Computed properties of SnMoS4 (C2/m)

The starting structure is that of MoS2 (P6_3/mmc), with 1/2 of the Mo replaced by Sn in one ordered arrangement.

How was it computed?
Structure relaxed by PBE+D3(BJ) in the program VASP.

Computing times, on virtual CPUs of a shared server
Method | k-points | One run
PBE+D3(BJ) (VASP) | 9×5×9 | 4.2 min on 4 CPUs
One run is the wall time to compute the 12-atom cell from scratch, at fixed geometry with those k-points, plus any analysis of its bands, orbitals and charges, which differs between methods.

The density of states is a broadened average over interpolated bands, and can be 20% or more from the value at the Fermi level itself. The formation energy's elemental references include the S8 molecule.

Where are the atoms?
The crystal is monoclinic (C2/m). Its primitive cell in fractional coordinates:
a, b, c = 3.338, 6.22, 12.016 Å; α, β, γ = 103.65°, 97.98°, 90°
S 0.9404 0.5732 0.8807
S 0.5577 0.8686 0.1155
S 0.8051 0.4335 0.6103
S 0.6896 0.9874 0.3793
S 0.4423 0.1314 0.8845
S 0.0596 0.4268 0.1193
S 0.3104 0.0126 0.6207
S 0.1949 0.5665 0.3897
Mo 0.1229 0.7855 0.2458
Mo 0.8771 0.2145 0.7542
Sn 0.3706 0.7065 0.7413
Sn 0.6294 0.2935 0.2587

What does the calculation predict?
Property | PBE+D3(BJ)
Formation energy (eV/atom) | −0.441
Volume per atom (Å³) | 20.00
Density of states within 0.4 eV of E_F (states/eV per atom) | 0.38

It has no band gap in PBE+D3(BJ), and the states at the Fermi level are mainly Mo d and S p.